Computed properties of AgNbOH3 (P-1)

AgNbOH3 was derived from LiNbOH3 (P-1; itself made from LiVOF3 by substitution) by replacing Li by Ag.

The geometry is from PBE (420 eV cutoff) under symmetry constraints.

Computing times, on virtual CPUs of a shared Intel Xeon (Granite Rapids) server
Method | k-points | One run
PBE | 7×7×6 | 1.9 min on 1 CPU
r2SCAN | 7×7×6 | 5 min on 1 CPU
One run is the wall time to compute the 12-atom cell from scratch, at fixed geometry with those k-points, plus any analysis of its bands, orbitals and charges, which differs between methods.

A machine-learned potential finds that this structure, once disturbed, distorts and gains at least 88 meV per atom. The density of states is a broadened average over interpolated bands, and can be 20% or more from the value at the Fermi level itself.

The crystal is triclinic (P-1). Its primitive cell in extended XYZ format, in Å:
12
Lattice="4.8479 -0.5004 -0.337 -0.2902 5.1516 0.2338 -0.5076 2.3203 5.8536" pbc="T T T"
H 2.817 5.875 4.744
H 1.233 1.097 1.006
H 1.08 4.683 3.939
H 2.97 2.288 1.812
H 0.084 2.318 3.99
H 3.966 4.653 1.76
Ag -0.399 3.736 3.044
Ag 2.17 0.91 2.758
O 3.045 3.259 5.366
O 1.005 3.712 0.384
Nb 0 0 0
Nb 2.279 2.326 -0.052

Formation energy (eV/atom): PBE gives −0.361
Volume per atom (Å³): PBE gives 11.84
Density of states within 0.4 eV of E_F (states/eV per atom): PBE gives 0.27

It has no band gap in PBE, and the states at the Fermi level are mainly Nb d. The machine-learned potential SevenNet-l3i5 has no result, as it relaxes the crystal to another structure.